Relaxed structures: CsBi2

In CsBi2, every Cs atom was replaced by Na or Rb. Each began in the structure of CsBi2, and the atoms and the lattice relaxed within its symmetry.

CsBi2 (Fd-3m), relaxed in r2SCAN (VASP):
{"group": "Fd-3m", "origin": 2, "cell": {"a": 9.792}, "sites": [["Bi", "16c", 0, 0, 0], ["Cs", "8b", 0.125, 0.125, 0.625]]}

CsBi2 (Fd-3m), relaxed in WC (GPAW):
{"group": "Fd-3m", "origin": 2, "cell": {"a": 9.644}, "sites": [["Bi", "16c", 0, 0, 0], ["Cs", "8b", 0.125, 0.125, 0.625]]}

CsBi2 (Fd-3m), relaxed in LDA (CP2K):
{"group": "Fd-3m", "origin": 2, "cell": {"a": 9.582}, "sites": [["Bi", "16c", 0, 0, 0], ["Cs", "8b", 0.125, 0.125, 0.625]]}

NaBi2 (Fd-3m), relaxed in r2SCAN (VASP):
{"group": "Fd-3m", "origin": 2, "cell": {"a": 9.376}, "sites": [["Bi", "16c", 0, 0, 0], ["Na", "8b", 0.125, 0.125, 0.625]]}

NaBi2 (Fd-3m), relaxed in WC (GPAW):
{"group": "Fd-3m", "origin": 2, "cell": {"a": 9.314}, "sites": [["Bi", "16c", 0, 0, 0], ["Na", "8b", 0.125, 0.125, 0.625]]}

NaBi2 (Fd-3m), relaxed in LDA (CP2K):
{"group": "Fd-3m", "origin": 2, "cell": {"a": 9.251}, "sites": [["Bi", "16c", 0, 0, 0], ["Na", "8b", 0.125, 0.125, 0.625]]}

RbBi2 (Fd-3m), relaxed in r2SCAN (VASP):
{"group": "Fd-3m", "origin": 2, "cell": {"a": 9.645}, "sites": [["Bi", "16c", 0, 0, 0], ["Rb", "8b", 0.125, 0.125, 0.625]]}

RbBi2 (Fd-3m), relaxed in WC (GPAW):
{"group": "Fd-3m", "origin": 2, "cell": {"a": 9.542}, "sites": [["Bi", "16c", 0, 0, 0], ["Rb", "8b", 0.125, 0.125, 0.625]]}

RbBi2 (Fd-3m), relaxed in LDA (CP2K):
{"group": "Fd-3m", "origin": 2, "cell": {"a": 9.461}, "sites": [["Bi", "16c", 0, 0, 0], ["Rb", "8b", 0.125, 0.125, 0.625]]}

RbBi2 (Fd-3m), held on the lattice of CsBi2, relaxed in r2SCAN (VASP):
{"group": "Fd-3m", "origin": 2, "cell": {"a": 9.79}, "sites": [["Bi", "16c", 0, 0, 0], ["Rb", "8b", 0.125, 0.125, 0.625]]}

RbBi2 (Fd-3m), held on the lattice of CsBi2, relaxed in WC (GPAW):
{"group": "Fd-3m", "origin": 2, "cell": {"a": 9.643}, "sites": [["Bi", "16c", 0, 0, 0], ["Rb", "8b", 0.125, 0.125, 0.625]]}

RbBi2 (Fd-3m), held on the lattice of CsBi2, relaxed in LDA (CP2K):
{"group": "Fd-3m", "origin": 2, "cell": {"a": 9.581}, "sites": [["Bi", "16c", 0, 0, 0], ["Rb", "8b", 0.125, 0.125, 0.625]]}
